Relaxed structures: TeO2

In TeO2, every O atom was replaced by S or Se. Each began in the structure of TeO2, and the atoms and the lattice relaxed within its symmetry.

TeO2 (Fdd2), relaxed in PBEsol (our DFT code) (doubtful):
{"group": "Fdd2", "cell": {"a": 7.734, "b": 10.551, "c": 4.575}, "sites": [["O", "16b", 0.091, 0.1908, 0.9683], ["Te", "8a", 0, 0, 0.0063]]}

TeO2 (Fdd2), relaxed in vdW-DF-cx (VASP):
{"group": "Fdd2", "cell": {"a": 7.793, "b": 10.558, "c": 4.421}, "sites": [["O", "16b", 0.0918, 0.1904, 0.9639], ["Te", "8a", 0, 0, 0.0151]]}

TeS2 (Fdd2), relaxed in PBEsol (our DFT code):
{"group": "Fdd2", "cell": {"a": 9.475, "b": 12.844, "c": 5.071}, "sites": [["S", "16b", 0.0874, 0.1915, 0.9521], ["Te", "8a", 0, 0, 0.0385]]}

TeS2 (Fdd2), relaxed in r2SCAN (our DFT code):
{"group": "Fdd2", "cell": {"a": 9.945, "b": 12.835, "c": 5.259}, "sites": [["S", "16b", 0.0927, 0.193, 0.9593], ["Te", "8a", 0, 0, 0.0242]]}

TeSe2 (Fdd2), relaxed in PBEsol (our DFT code):
{"group": "Fdd2", "cell": {"a": 11.017, "b": 14.026, "c": 4.155}, "sites": [["Se", "16b", 0.0899, 0.3194, 0.5713], ["Te", "8a", 0, 0, 0.9146]]}

TeSe2 (Fdd2), relaxed in vdW-DF-cx (VASP):
{"group": "Fdd2", "cell": {"a": 11.161, "b": 14.015, "c": 4.129}, "sites": [["Se", "16b", 0.0888, 0.3177, 0.5733], ["Te", "8a", 0, 0, 0.9106]]}
